CdSn2Se2Te (P3m1)

CdSn2Se2Te was modelled from PbSn2Se2Te (P3m1; itself made from PbSn2Se3 by substitution) by replacing Pb by Cd.

r2SCAN: meta-GGA DFT (our DFT code), gave the structure
PBEsol: plane-wave DFT (our DFT code), relaxed for itself
PET-OMAD-S: machine-learned potential, relaxed for itself
BEEF-vdW: plane-wave DFT (VASP), relaxed for itself

Computing times, on virtual CPUs of a shared AMD EPYC server
Method | k-points | One run
r2SCAN (our DFT code) | 11×11×4 | 1.7 min on 1 CPU
r2SCAN (VASP) | 11×11×4 | not given
PBEsol (our DFT code) | 11×11×4 | 81 s on 1 CPU
BEEF-vdW (VASP) | 11×11×4 | not given
r2SCAN+SOC (our DFT code) | 11×11×4 | 2.1 min on 2 CPUs
HSE06 (our DFT code) | 10×10×4 | 78 s on 8 CPUs
PET-OMAD-S | n/a | under 1 s on 1 CPU
One run is the wall time to compute the 6-atom cell from scratch, at fixed geometry with those k-points, plus any analysis of its bands, orbitals and charges, which differs between methods.

BEEF-vdW is a GGA with nonlocal correlation for dispersion forces, fitted with surface chemistry in mind. The density of states is a broadened average over interpolated bands, and can be 20% or more from the value at the Fermi level itself.

The crystal is trigonal (P3m1). Its primitive cell in POSCAR format:
CdSn2Se2Te
1.0
4.2878 0 0
-2.1439 3.7134 0
0 0 10.396
Se Sn Te Cd
2 2 1 1
Direct
0.6667 0.3333 0.1553
0.3333 0.6667 0.4889
0.6667 0.3333 0.6612
0 0 0.332
0 0 0.8419
0.3333 0.6667 0.0208

At 0 K, PET-OMAD-S finds it unstable, with imaginary vibration in a supercell of 24 atoms (down to 30i cm⁻¹).

Method | Formation energy (eV/atom) | Volume per atom (Å³) | Bulk modulus (GPa) | Density of states at E_F (states/eV per atom)
r2SCAN | −0.412 | 27.59 | n/a | 0.02
PBEsol | −0.385 | 26.52 | n/a | 0.06
PET-OMAD-S | −0.391 | 26.46 | 44 | n/a
BEEF-vdW | −0.397 | 29.53 | n/a | 0.03

It has no band gap in r2SCAN.